Relaxed structures from a DFT study of Sn on Ca's site in CaF2 (Fm-3m)

They can include metastable forms and reference structures, such as a clean host or a free molecule. Learned potentials proposed many of the starting structures, and made any amorphous part.

A periodic cell (Ca19F40Sn), relaxed in HSE06:
60
Lattice="-2.7192 5.4383 8.1575 8.1575 5.4383 2.7192 -8.1575 5.4383 -2.7192" pbc="T T T"
F -4.082 4.084 -1.361
F -4.083 6.794 -1.361
F -6.76 6.85 -1.305
Ca -2.749 2.742 -0.002
Ca -5.439 5.439 0.022
Ca -0.012 5.439 -0.001
Ca -2.749 8.136 -0.002
F -4.094 4.081 1.359
F -1.374 4.087 1.353
F 1.341 4.087 1.362
F 4.058 4.085 1.362
F -6.814 6.799 1.376
F -4.094 6.797 1.36
F -1.374 6.789 1.354
F 1.341 6.79 1.361
F 4.058 6.793 1.362
F -4.108 9.518 1.356
F -1.428 9.465 1.41
F 1.399 9.465 1.415
Ca -0.015 2.739 2.736
Ca -2.727 5.439 2.716
Ca 2.703 5.439 2.716
Sn 8.141 5.441 2.717
Ca -0.015 8.139 2.736
Ca -5.451 8.159 2.718
Ca -2.753 10.877 2.729
F -9.476 9.465 4.029
F -1.375 4.084 4.069
F 1.343 4.082 4.081
F -4.089 6.8 4.062
F -1.374 6.794 4.07
F 1.344 6.796 4.08
F 4.05 6.799 4.075
F 6.731 6.849 4.127
F -6.796 9.517 4.081
F -4.091 9.52 4.077
F -1.372 9.523 4.088
F 1.343 9.517 4.095
F -4.092 12.234 4.077
F -1.372 12.232 4.088
Ca 0.006 5.439 5.429
Ca -2.729 8.178 5.422
Ca 2.706 8.157 5.437
Ca -5.451 10.877 5.442
Ca -0.016 10.877 5.441
Ca -2.73 13.576 5.422
F -4.142 6.849 6.745
F -1.32 6.849 6.75
F 1.361 6.799 6.8
F -4.086 9.526 6.794
F -1.37 9.525 6.803
F 1.35 9.519 6.798
F 4.068 9.517 6.781
F -4.087 12.227 6.795
F -1.37 12.228 6.803
F 1.35 12.235 6.798
Ca 2.695 10.877 8.135
Ca 0.005 8.178 8.159
Ca 0.005 13.576 8.159
F 4.014 9.465 9.462

A periodic cell (Ca19F40Sn, charge -1, net moment 1 μB), relaxed in HSE06:
60
Lattice="-2.7192 5.4383 8.1575 8.1575 5.4383 2.7192 -8.1575 5.4383 -2.7192" pbc="T T T"
F -6.708 6.876 -1.216
Ca -2.728 2.724 -0.007
Ca -5.42 5.443 0.029
Ca -2.728 8.149 -0.002
Sn -0.006 10.859 0.01
F -4.079 4.081 1.337
F -1.361 4.051 1.347
F -1.362 6.688 1.279
F -4.222 9.555 1.332
F 1.344 4.093 1.387
F 4.057 4.091 1.358
F -6.793 6.797 1.419
F -4.086 6.809 1.352
F 1.335 6.798 1.362
F 4.029 6.792 1.366
F 1.506 9.448 1.458
F -1.77 9.135 1.755
Ca -0.008 2.728 2.741
Ca -2.714 5.436 2.683
Ca 2.686 5.448 2.708
Ca -5.437 8.17 2.717
Ca -0.023 8.154 2.73
Ca -2.74 10.866 2.735
F -4.079 6.795 4.042
F -1.383 6.77 3.959
F -9.438 9.444 4.008
F -1.378 4.085 4.06
F 1.311 4.079 4.087
F 1.353 6.803 4.081
F 4.052 6.809 4.072
F -6.771 9.517 4.084
F -4.072 9.515 4.078
F 1.364 9.523 4.112
F -4.034 12.238 4.07
F -1.34 12.237 4.098
F 6.72 6.863 4.151
F -1.329 9.555 4.209
Ca 0.019 5.451 5.424
Ca -2.693 8.164 5.428
Ca 2.722 8.154 5.437
Ca -5.405 10.872 5.448
Ca -2.708 13.588 5.414
Ca 0.001 10.884 5.475
F -0.99 7.142 6.445
F -4.216 6.874 6.698
F 4.08 9.52 6.737
F 1.493 6.774 6.824
F -6.742 9.522 6.79
F -4.048 9.525 6.795
F 1.372 9.514 6.804
F -6.771 12.224 6.8
F -4.059 12.228 6.77
F 1.366 12.244 6.819
F -1.352 12.258 6.809
F -1.348 9.617 6.877
Ca 2.707 10.878 8.128
Ca 0.013 8.168 8.161
Ca -2.715 10.877 8.156
Ca 0.016 13.592 8.165
F 3.993 9.445 9.371

A periodic cell (Ca19F40Sn, charge -2), relaxed in HSE06:
60
Lattice="-2.7192 5.4383 8.1575 8.1575 5.4383 2.7192 -8.1575 5.4383 -2.7192" pbc="T T T"
F -6.649 6.952 -1.149
Ca -2.705 2.744 -0.025
Ca -5.424 5.455 -0.003
Ca -2.702 8.204 0.099
Sn -0.204 10.679 0.191
F -1.295 6.697 1.202
F -4.054 4.094 1.316
F -1.344 4.093 1.321
F -4.127 6.768 1.295
F 1.329 6.83 1.334
F 4.009 6.822 1.349
F -4.232 9.642 1.253
F 1.347 4.135 1.372
F 1.501 9.444 1.444
F -6.776 6.838 1.452
F -2.464 8.458 2.434
Ca -2.693 5.505 2.65
Ca 0.01 2.75 2.737
Ca 2.663 5.508 2.681
Ca -5.335 8.203 2.704
Ca -0.141 8.182 2.688
Ca -2.686 10.758 2.692
F -9.373 9.341 3.922
F -1.381 4.076 4.007
F -1.318 6.689 4.005
F -4.076 6.768 4.035
F 4.059 6.833 4.037
F -4.004 12.241 4.017
F 1.322 4.112 4.088
F 1.349 6.841 4.067
F -6.733 9.536 4.078
F -4.095 9.569 4.139
F 1.399 9.553 4.094
F -1.31 12.234 4.088
F 6.709 6.924 4.17
F -1.244 9.6 4.221
Ca -2.673 8.144 5.374
Ca 2.743 8.16 5.406
Ca -5.384 10.915 5.447
Ca -2.687 13.59 5.374
Ca 0.002 5.451 5.456
Ca 0.054 10.909 5.474
F -1.029 7.122 6.49
F -4.268 6.936 6.644
F 4.093 9.532 6.709
F -4.017 12.242 6.733
F 1.501 6.793 6.811
F -4.025 9.549 6.788
F 1.395 9.52 6.794
F -6.736 9.553 6.774
F -1.316 12.221 6.794
F -6.723 12.262 6.79
F 1.405 12.266 6.821
F -1.315 9.609 6.859
Ca -2.681 10.878 8.11
Ca 2.724 10.884 8.132
Ca 0.027 13.615 8.133
Ca 0.007 8.155 8.163
F 3.998 9.43 9.349
F 1.337 9.559 9.494

A periodic cell (Ca19F40Sn, charge -3, net moment 1 μB), relaxed in HSE06:
60
Lattice="-2.7192 5.4383 8.1575 8.1575 5.4383 2.7192 -8.1575 5.4383 -2.7192" pbc="T T T"
F -6.657 6.904 -1.233
Ca -2.679 2.684 -0.113
Ca -5.432 5.436 -0.014
Ca -2.726 8.194 0.08
F -1.301 6.689 1.202
F -4.026 4.047 1.286
F -1.291 4.081 1.314
F -4.096 6.751 1.294
F -4.296 9.559 1.326
F 1.371 4.086 1.413
F 4.027 4.102 1.379
F -6.742 6.823 1.427
F 1.289 6.763 1.398
F 3.88 6.777 1.416
F 1.614 9.301 1.594
F -2.315 8.565 2.325
Ca -2.639 5.421 2.614
Sn 7.377 5.422 2.726
Ca 2.656 5.465 2.744
Ca -0.08 8.196 2.683
Ca -2.699 10.776 2.687
Ca 0.055 2.718 2.754
Ca -5.339 8.139 2.791
F -3.965 6.65 3.929
F -1.339 4.056 4.019
F -1.296 6.702 4.011
F -9.388 9.419 3.959
F -3.978 12.216 4.049
F 1.303 4.092 4.131
F 1.346 6.847 4.111
F 4.029 6.791 4.083
F -6.727 9.538 4.09
F -4.035 9.569 4.098
F 1.419 9.562 4.179
F -1.263 12.204 4.171
F -1.24 9.563 4.263
F 6.63 7.026 4.358
Ca -2.722 8.101 5.409
Ca 2.783 8.16 5.438
Ca -2.647 13.574 5.401
Ca 0.01 5.448 5.471
Ca -5.328 10.859 5.474
Ca 0.073 10.882 5.506
F -4.969 7.719 5.835
F -1.076 7.041 6.583
F 4.166 9.483 6.676
F 1.513 6.777 6.828
F 1.46 9.515 6.849
F -6.703 9.609 6.797
F -3.876 9.6 6.849
F -3.974 12.195 6.751
F -1.286 12.245 6.847
F 1.377 12.233 6.794
F -6.699 12.257 6.792
F -1.223 9.595 6.902
Ca 0.05 8.144 8.184
Ca -2.626 10.877 8.155
Ca 2.736 10.964 8.197
Ca 0.04 13.644 8.175
F 3.913 9.265 9.231

A periodic cell (Ca19F40Sn, charge -4), relaxed in HSE06:
60
Lattice="-2.7192 5.4383 8.1575 8.1575 5.4383 2.7192 -8.1575 5.4383 -2.7192" pbc="T T T"
F -5.853 7.601 -0.49
Ca -2.639 2.685 -0.059
Ca -5.446 5.465 -0.009
Ca -2.699 8.256 0.048
F -1.261 6.767 1.155
F -4.042 4.042 1.283
F -1.31 4.161 1.264
F -4.003 6.721 1.281
F -4.236 9.566 1.308
F 1.3 4.194 1.382
F 4.055 4.154 1.355
F 1.323 6.792 1.383
F 3.946 6.79 1.453
F -6.731 6.732 1.613
F 1.739 9.24 1.578
F -2.251 8.603 2.293
Ca -2.604 5.427 2.597
Ca 0.147 2.647 2.746
Ca 2.654 5.451 2.727
Ca -5.287 8.102 2.72
Ca -0.038 8.262 2.686
Ca -2.641 10.77 2.736
Sn 7.758 5.804 3.313
F -3.942 6.664 3.91
F -1.275 4.038 4.02
F -1.279 6.69 3.984
F -9.38 9.48 4.029
F -3.94 12.213 4.04
F 1.356 4.063 4.146
F 3.974 6.75 4.08
F 1.333 6.831 4.077
F -6.68 9.456 4.066
F -4.015 9.496 4.091
F 1.435 9.514 4.179
F -1.241 9.509 4.339
F -1.225 12.175 4.269
F 6.357 7.26 4.608
Ca 0.063 5.417 5.443
Ca 2.805 8.128 5.428
Ca -5.268 10.852 5.433
Ca -2.596 13.596 5.414
Ca -2.653 8.087 5.457
Ca 0.11 10.832 5.558
F -4.73 7.483 6.032
F -0.976 7.029 6.528
F 4.206 9.489 6.665
F -6.505 12.239 6.676
F -3.854 12.165 6.687
F 1.561 6.694 6.755
F -6.613 9.583 6.771
F -3.852 9.602 6.785
F 1.491 9.435 6.872
F -1.192 9.571 6.938
F 1.47 12.172 6.895
F -1.198 12.263 6.873
Ca -2.62 10.901 8.131
Ca 2.819 10.862 8.233
Ca 0.122 13.608 8.175
Ca 0.029 8.12 8.26
F 3.925 9.198 9.217

A periodic cell (Ca19F40Sn, charge +2), relaxed in DD-RSH-CAM:
60
Lattice="-2.7192 5.4383 8.1575 8.1575 5.4383 2.7192 -8.1575 5.4383 -2.7192" pbc="T T T"
F -6.957 6.639 -1.519
F -4.161 4.072 -1.336
F -4.16 6.806 -1.335
Ca -2.757 2.766 0.016
Ca 0.003 5.44 0.001
Ca -2.755 8.112 0.016
Ca -5.41 5.439 0.055
F -1.204 9.678 1.195
F 1.191 9.672 1.203
F -6.798 6.81 1.288
F -1.351 4.045 1.395
F 1.396 4.041 1.353
F -4.069 4.089 1.399
F -4.069 6.788 1.4
F -1.352 6.836 1.396
F 1.397 6.835 1.353
F -4.008 9.506 1.36
Ca 2.772 5.439 2.716
Sn 8.155 5.438 2.719
Ca -5.437 8.159 2.72
Ca -2.772 10.877 2.747
Ca 0.015 2.768 2.759
Ca -2.714 5.439 2.773
Ca 0.016 8.11 2.758
F 6.964 6.647 3.916
F -1.381 9.51 3.997
F 1.36 9.507 4.008
F -1.383 12.244 3.998
F 1.4 4.09 4.071
F 1.401 6.789 4.071
F 4.152 6.81 4.079
F -6.868 9.507 4.08
F -4.117 9.528 4.088
F -4.117 12.227 4.087
F -1.336 4.071 4.163
F -4.078 6.809 4.151
F -1.335 6.807 4.162
F -9.669 9.679 4.248
Ca 0.054 5.438 5.409
Ca -2.734 8.205 5.4
Ca 2.72 8.158 5.439
Ca -5.488 10.877 5.441
Ca -0.002 10.878 5.389
Ca -2.735 13.55 5.401
F 1.287 6.809 6.799
F -4.114 9.481 6.807
F -1.367 9.482 6.762
F 1.353 9.528 6.758
F 1.353 12.227 6.759
F -4.114 12.271 6.806
F -1.367 12.275 6.762
F 4.079 9.507 6.869
F -3.916 6.64 6.958
F -1.521 6.646 6.964
Ca 0.04 8.208 8.142
Ca 2.691 10.877 8.106
Ca 0.038 13.547 8.142
F 1.444 9.509 9.495
F 1.442 12.246 9.494
F 4.25 9.67 9.673

A periodic cell (Ca19F40Sn, charge +1, net moment 1 μB), relaxed in DD-RSH-CAM:
60
Lattice="-2.7192 5.4383 8.1575 8.1575 5.4383 2.7192 -8.1575 5.4383 -2.7192" pbc="T T T"
F -6.872 6.743 -1.42
F -4.127 4.075 -1.347
F -4.127 6.802 -1.347
Ca -2.753 2.747 0.008
Ca -5.437 5.439 0.028
Ca -0.013 5.439 0
Ca -2.753 8.131 0.008
F -6.81 6.805 1.329
F -1.313 9.574 1.298
F 1.286 9.573 1.299
F -4.089 4.085 1.378
F -1.37 4.065 1.378
F 1.365 4.066 1.357
F -4.089 6.792 1.378
F -1.37 6.812 1.378
F 1.365 6.812 1.357
F -4.061 9.511 1.36
Ca -0.005 2.746 2.739
Ca -2.73 5.439 2.746
Ca 2.733 5.439 2.717
Sn 8.146 5.438 2.723
Ca -0.005 8.132 2.739
Ca -5.451 8.158 2.719
Ca -2.76 10.877 2.735
F 6.845 6.742 4.017
F -1.385 9.513 4.043
F 1.347 9.511 4.048
F -1.385 12.241 4.043
F -1.36 4.075 4.114
F 1.365 4.085 4.075
F -4.092 6.805 4.11
F -1.36 6.802 4.114
F 1.365 6.793 4.075
F 4.097 6.805 4.08
F -6.842 9.511 4.078
F -4.111 9.523 4.082
F -9.591 9.574 4.139
F -4.111 12.231 4.082
Ca 0.016 5.439 5.423
Ca -2.74 8.186 5.417
Ca 2.706 8.158 5.438
Ca -5.479 10.877 5.441
Ca -0.016 10.877 5.41
Ca -2.74 13.568 5.418
F 1.315 6.805 6.797
F -4.11 9.503 6.801
F -1.375 9.503 6.779
F 1.343 9.523 6.779
F 4.065 9.511 6.829
F 1.343 12.231 6.779
F -4.111 12.251 6.8
F -1.375 12.25 6.779
F -4.03 6.742 6.858
F -1.434 6.742 6.858
Ca 2.689 10.877 8.128
Ca 0.007 8.185 8.15
Ca 0.007 13.57 8.15
F 1.382 9.513 9.505
F 1.382 12.241 9.504
F 4.127 9.574 9.577

A periodic cell (Ca19F40Sn), relaxed in DD-RSH-CAM:
60
Lattice="-2.7192 5.4383 8.1575 8.1575 5.4383 2.7192 -8.1575 5.4383 -2.7192" pbc="T T T"
F -4.082 4.084 -1.361
F -4.083 6.794 -1.361
F -6.76 6.85 -1.305
Ca -2.749 2.742 -0.002
Ca -5.439 5.439 0.022
Ca -0.012 5.439 -0.001
Ca -2.749 8.136 -0.002
F -4.094 4.081 1.359
F -1.374 4.087 1.353
F 1.341 4.087 1.362
F 4.058 4.085 1.362
F -6.814 6.799 1.376
F -4.094 6.797 1.36
F -1.374 6.789 1.354
F 1.341 6.79 1.361
F 4.058 6.793 1.362
F -4.108 9.518 1.356
F -1.428 9.465 1.41
F 1.399 9.465 1.415
Ca -0.015 2.739 2.736
Ca -2.727 5.439 2.716
Ca 2.703 5.439 2.716
Sn 8.141 5.441 2.717
Ca -0.015 8.139 2.736
Ca -5.451 8.159 2.718
Ca -2.753 10.877 2.729
F -9.476 9.465 4.029
F -1.375 4.084 4.069
F 1.343 4.082 4.081
F -4.089 6.8 4.062
F -1.374 6.794 4.07
F 1.344 6.796 4.08
F 4.05 6.799 4.075
F 6.731 6.849 4.127
F -6.796 9.517 4.081
F -4.091 9.52 4.077
F -1.372 9.523 4.088
F 1.343 9.517 4.095
F -4.092 12.234 4.077
F -1.372 12.232 4.088
Ca 0.006 5.439 5.429
Ca -2.729 8.178 5.422
Ca 2.706 8.157 5.437
Ca -5.451 10.877 5.442
Ca -0.016 10.877 5.441
Ca -2.73 13.576 5.422
F -4.142 6.849 6.745
F -1.32 6.849 6.75
F 1.361 6.799 6.8
F -4.086 9.526 6.794
F -1.37 9.525 6.803
F 1.35 9.519 6.798
F 4.068 9.517 6.781
F -4.087 12.227 6.795
F -1.37 12.228 6.803
F 1.35 12.235 6.798
Ca 2.695 10.877 8.135
Ca 0.005 8.178 8.159
Ca 0.005 13.576 8.159
F 4.014 9.465 9.462

A periodic cell (Ca19F40Sn, charge -1, net moment 1 μB), relaxed in DD-RSH-CAM:
60
Lattice="-2.7192 5.4383 8.1575 8.1575 5.4383 2.7192 -8.1575 5.4383 -2.7192" pbc="T T T"
F -6.702 6.883 -1.204
Ca -2.73 2.728 -0.007
Ca -5.42 5.442 0.03
Ca -2.734 8.141 0.003
Sn -0.004 10.861 0.008
F -4.079 4.082 1.335
F -1.362 4.053 1.347
F -1.363 6.681 1.277
F -4.229 9.553 1.333
F 1.343 4.096 1.387
F 4.057 4.09 1.358
F -6.795 6.797 1.424
F -4.09 6.804 1.352
F 1.332 6.795 1.363
F 4.025 6.791 1.366
F 1.515 9.443 1.461
F -1.791 9.112 1.775
Ca -0.008 2.732 2.744
Ca -2.713 5.435 2.682
Ca 2.686 5.446 2.708
Ca -0.028 8.147 2.735
Ca -5.44 8.169 2.719
Ca -2.743 10.861 2.737
F -4.078 6.795 4.039
F -1.384 6.766 3.956
F -9.437 9.435 4.006
F -1.378 4.085 4.06
F 1.308 4.081 4.088
F 1.354 6.801 4.08
F 4.051 6.808 4.072
F -6.77 9.517 4.086
F -4.073 9.516 4.079
F 1.363 9.522 4.114
F -4.031 12.234 4.069
F -1.34 12.238 4.098
F 6.718 6.872 4.153
F -1.329 9.557 4.212
Ca 0.023 5.455 5.423
Ca -2.69 8.17 5.423
Ca 2.724 8.154 5.436
Ca -5.404 10.873 5.449
Ca -2.709 13.583 5.411
Ca 0 10.885 5.475
F -0.964 7.169 6.42
F -4.228 6.881 6.692
F 4.081 9.519 6.733
F 1.502 6.775 6.824
F -6.738 9.523 6.79
F -4.045 9.528 6.795
F 1.376 9.519 6.803
F -6.771 12.224 6.8
F -4.059 12.226 6.77
F 1.366 12.242 6.822
F -1.352 12.256 6.81
F -1.346 9.625 6.88
Ca 2.707 10.878 8.127
Ca 0.018 8.176 8.156
Ca -2.715 10.877 8.156
Ca 0.018 13.588 8.165
F 3.989 9.439 9.361

A periodic cell (Ca19F40Sn, charge -2), relaxed in DD-RSH-CAM:
60
Lattice="-2.7192 5.4383 8.1575 8.1575 5.4383 2.7192 -8.1575 5.4383 -2.7192" pbc="T T T"
F -6.624 6.975 -1.118
Ca -2.712 2.747 -0.025
Ca -5.418 5.455 0.004
Ca -2.711 8.199 0.096
Sn -0.209 10.676 0.197
F -1.312 6.697 1.208
F -4.059 4.093 1.32
F -1.353 4.092 1.323
F -4.119 6.776 1.299
F 1.319 6.836 1.342
F -4.239 9.636 1.261
F 1.343 4.142 1.374
F 3.995 6.816 1.354
F 1.511 9.449 1.444
F -6.776 6.834 1.467
F -2.435 8.488 2.403
Ca 0.01 2.754 2.739
Ca -2.7 5.494 2.654
Ca 2.66 5.505 2.685
Ca -5.342 8.2 2.705
Ca -0.142 8.17 2.7
Ca -2.694 10.76 2.698
F -9.35 9.316 3.899
F -1.388 4.074 4.001
F -1.326 6.686 3.99
F -4.075 6.77 4.022
F 4.054 6.835 4.04
F -3.997 12.232 4.014
F 1.316 4.109 4.09
F 1.339 6.837 4.065
F -6.723 9.533 4.079
F -4.087 9.563 4.131
F 1.401 9.551 4.094
F -1.308 12.231 4.089
F 6.708 6.931 4.169
F -1.253 9.594 4.223
Ca -2.677 8.144 5.373
Ca 2.733 8.154 5.409
Ca -5.381 10.909 5.449
Ca -2.686 13.582 5.372
Ca 0.007 5.449 5.451
Ca 0.048 10.9 5.476
F -0.975 7.169 6.436
F -4.299 6.96 6.617
F 4.086 9.524 6.707
F -4.017 12.246 6.735
F 1.512 6.787 6.817
F 1.393 9.519 6.798
F -6.733 9.55 6.778
F -4.022 9.552 6.788
F -1.316 12.215 6.802
F -6.71 12.26 6.797
F 1.403 12.263 6.827
F -1.317 9.612 6.87
Ca -2.687 10.881 8.116
Ca 2.721 10.882 8.126
Ca 0.03 13.612 8.137
Ca 0.01 8.158 8.167
F 4.001 9.433 9.339
F 1.337 9.556 9.497

A periodic cell (Ca19F40Sn, charge -3, net moment 1 μB), relaxed in DD-RSH-CAM:
60
Lattice="-2.7192 5.4383 8.1575 8.1575 5.4383 2.7192 -8.1575 5.4383 -2.7192" pbc="T T T"
F -6.618 6.935 -1.198
Ca -2.691 2.698 -0.117
Ca -5.427 5.434 -0.004
Ca -2.733 8.185 0.083
F -1.321 6.682 1.202
F -4.03 4.049 1.284
F -1.306 4.078 1.309
F -4.097 6.757 1.295
F -4.304 9.554 1.331
F 1.36 4.095 1.417
F 4.025 4.102 1.382
F -6.748 6.824 1.443
F 1.275 6.751 1.404
F 3.877 6.781 1.412
F 1.654 9.259 1.639
F -2.292 8.592 2.303
Ca -2.649 5.417 2.619
Sn 7.379 5.419 2.727
Ca 2.659 5.466 2.74
Ca -0.083 8.184 2.692
Ca -2.71 10.776 2.697
Ca 0.05 2.719 2.753
Ca -5.348 8.14 2.79
F -3.979 6.657 3.919
F -9.348 9.389 3.923
F -1.345 4.055 4.005
F -1.304 6.698 3.996
F -3.977 12.21 4.047
F 1.297 4.095 4.125
F 1.342 6.844 4.11
F 4.026 6.791 4.086
F -6.716 9.539 4.086
F -4.035 9.56 4.095
F 1.418 9.568 4.196
F -1.267 12.206 4.176
F -1.25 9.556 4.275
F 6.628 7.024 4.361
Ca -2.732 8.102 5.4
Ca 2.777 8.159 5.436
Ca -2.65 13.573 5.398
Ca 0.013 5.452 5.461
Ca -5.328 10.859 5.468
Ca 0.063 10.88 5.511
F -4.96 7.7 5.849
F -1.034 7.085 6.539
F 4.161 9.478 6.669
F -3.97 12.194 6.742
F 1.524 6.777 6.828
F -6.691 9.612 6.794
F -3.882 9.6 6.838
F 1.374 12.233 6.801
F -6.684 12.258 6.792
F 1.46 9.518 6.856
F -1.222 9.607 6.92
F -1.289 12.243 6.856
Ca 0.053 8.153 8.186
Ca -2.639 10.877 8.155
Ca 2.727 10.965 8.187
Ca 0.043 13.642 8.175
F 3.91 9.266 9.224

A periodic cell (Ca19F40Sn, charge -4), relaxed in DD-RSH-CAM:
60
Lattice="-2.7192 5.4383 8.1575 8.1575 5.4383 2.7192 -8.1575 5.4383 -2.7192" pbc="T T T"
F -5.881 7.57 -0.513
Ca -2.651 2.698 -0.067
Ca -5.447 5.459 0.016
Ca -2.718 8.249 0.048
F -1.279 6.756 1.152
F -4.045 4.047 1.279
F -1.328 4.16 1.257
F -4.011 6.727 1.285
F -4.244 9.564 1.319
F 1.286 4.192 1.402
F 4.034 4.165 1.364
F 1.308 6.77 1.387
F 3.937 6.797 1.458
F -6.735 6.738 1.622
F 1.788 9.189 1.648
F -2.226 8.632 2.272
Ca -2.61 5.432 2.596
Ca 2.658 5.45 2.728
Ca -5.294 8.105 2.73
Ca -0.035 8.245 2.7
Ca -2.652 10.777 2.74
Ca 0.141 2.659 2.761
Sn 7.774 5.797 3.273
F -3.946 6.669 3.906
F -1.28 4.045 4.016
F -1.281 6.688 3.968
F -9.353 9.454 4.001
F -3.931 12.213 4.038
F 1.349 4.071 4.148
F 1.337 6.828 4.078
F 3.97 6.752 4.083
F -6.673 9.459 4.072
F -4.008 9.501 4.09
F 1.428 9.518 4.213
F -1.248 9.514 4.347
F -1.224 12.183 4.268
F 6.387 7.231 4.573
Ca 0.07 5.428 5.441
Ca 2.809 8.13 5.433
Ca -5.257 10.856 5.437
Ca -2.605 13.585 5.41
Ca -2.662 8.093 5.458
Ca 0.102 10.84 5.56
F -4.735 7.482 6.035
F -0.916 7.092 6.477
F 4.212 9.495 6.649
F 1.592 6.683 6.749
F -3.828 12.139 6.68
F -6.5 12.247 6.674
F -6.599 9.594 6.769
F -3.847 9.598 6.785
F 1.497 9.444 6.879
F 1.459 12.172 6.903
F -1.197 12.261 6.882
F -1.186 9.598 6.958
Ca -2.628 10.896 8.139
Ca 2.808 10.871 8.241
Ca 0.124 13.607 8.183
Ca 0.036 8.141 8.262
F 3.864 9.145 9.163

A periodic cell (Ca19F40Sn, charge -1, atomic moments summing to 0.5 μB), relaxed in r2SCAN:
60
Lattice="-2.7192 5.4383 8.1575 8.1575 5.4383 2.7192 -8.1575 5.4383 -2.7192" pbc="T T T"
F -6.438 7.155 -0.982
Ca -2.738 2.727 -0.01
Ca -5.428 5.447 0.011
Ca 0.003 5.438 0.003
Ca -2.729 8.151 -0.02
F -4.086 4.079 1.317
F -1.382 4.085 1.347
F -1.36 6.791 1.34
F 3.961 4.113 1.391
F 1.29 4.173 1.366
F -4.082 6.8 1.353
F 1.349 6.808 1.366
F 4.06 6.795 1.379
F 1.434 9.425 1.445
F -4.107 9.523 1.366
F -6.824 6.77 1.487
F -1.45 9.438 1.502
Ca -0.002 2.728 2.735
Ca -2.707 5.448 2.688
Ca 2.688 5.443 2.721
Ca -0.002 8.147 2.737
Ca -5.439 8.15 2.719
Ca -2.743 10.878 2.735
F -1.363 6.791 4.037
F -9.389 9.444 4
F -1.355 4.091 4.061
F 1.357 4.075 4.09
F -4.071 6.802 4.052
F 1.348 6.803 4.088
F 4.033 6.798 4.084
F -6.751 9.518 4.078
F -4.064 9.512 4.077
F -1.353 9.523 4.126
F 1.355 9.514 4.109
F -4.073 12.239 4.071
F -1.36 12.222 4.098
F 6.671 6.868 4.158
Ca 0.025 5.437 5.428
Ca -2.712 8.165 5.427
Ca 2.724 8.167 5.444
Ca -5.404 10.873 5.443
Ca -2.715 13.583 5.424
Ca -0.008 10.868 5.472
F -4.151 6.885 6.714
F -1.266 6.875 6.664
F 4.113 9.548 6.663
F 1.393 6.792 6.796
F -6.776 9.52 6.78
F -4.064 9.502 6.797
F -1.356 9.524 6.823
F 1.365 9.516 6.806
F -4.005 12.132 6.798
F -6.686 12.205 6.775
F -1.332 12.228 6.813
F 1.37 12.237 6.838
Ca 2.708 10.867 8.146
Ca 0.014 8.163 8.18
Ca 0.022 13.586 8.17
Sn -2.728 16.303 8.153
F 3.684 9.123 9.101

A periodic cell (Ca19F40Sn, charge -3, atomic moments summing to 0.5 μB), relaxed in r2SCAN:
60
Lattice="-2.7192 5.4383 8.1575 8.1575 5.4383 2.7192 -8.1575 5.4383 -2.7192" pbc="T T T"
F -5.81 7.776 -0.382
Ca -2.757 2.741 -0.072
Ca -5.47 5.54 -0.024
Ca -2.754 8.211 0.007
Sn 0.003 10.893 0.778
F -1.311 6.716 1.167
F -4.217 9.666 1.248
F -4.107 4.097 1.264
F -1.395 4.116 1.258
F 1.212 4.183 1.295
F -4.058 6.741 1.316
F 1.312 6.797 1.287
F 1.634 9.283 1.533
F -6.832 6.756 1.562
F -2.347 8.568 2.275
Ca -2.682 5.458 2.613
Ca 2.617 5.453 2.637
Ca -5.362 8.175 2.613
Ca 0.085 2.683 2.721
Ca -0.115 8.192 2.678
Ca -2.679 10.787 2.698
F -9.401 9.417 3.945
F -1.36 4.059 3.981
F -1.357 6.707 3.991
F -4.071 6.774 4.008
F 1.292 6.83 4.025
F 3.967 6.825 3.991
F -6.733 9.494 4.02
F -4.03 12.239 3.979
F 1.303 4.127 4.094
F -4.085 9.518 4.064
F 1.363 9.525 4.121
F -1.338 12.21 4.125
F 6.514 7.055 4.252
F -1.304 9.541 4.265
Ca -0.012 5.44 5.431
Ca -2.702 8.111 5.391
Ca 2.717 8.156 5.375
Ca -5.374 10.872 5.365
Ca -2.694 13.608 5.384
Ca 0.025 10.85 5.498
F -1.127 7.013 6.546
F 4.108 9.537 6.648
F 1.452 6.758 6.743
F -4.19 6.894 6.677
F -4.038 9.508 6.725
F -6.717 9.552 6.705
F -6.62 12.19 6.685
F -3.986 12.166 6.67
F 1.389 9.468 6.812
F -1.312 12.23 6.78
F 1.412 12.23 6.84
F -1.326 9.546 6.858
Ca -2.723 10.875 8.062
Ca 2.752 10.868 8.144
Ca 0.032 13.599 8.099
Ca -0.031 8.118 8.239
F 3.866 9.273 9.233
F 1.298 9.613 9.454
F 1.302 12.257 9.489
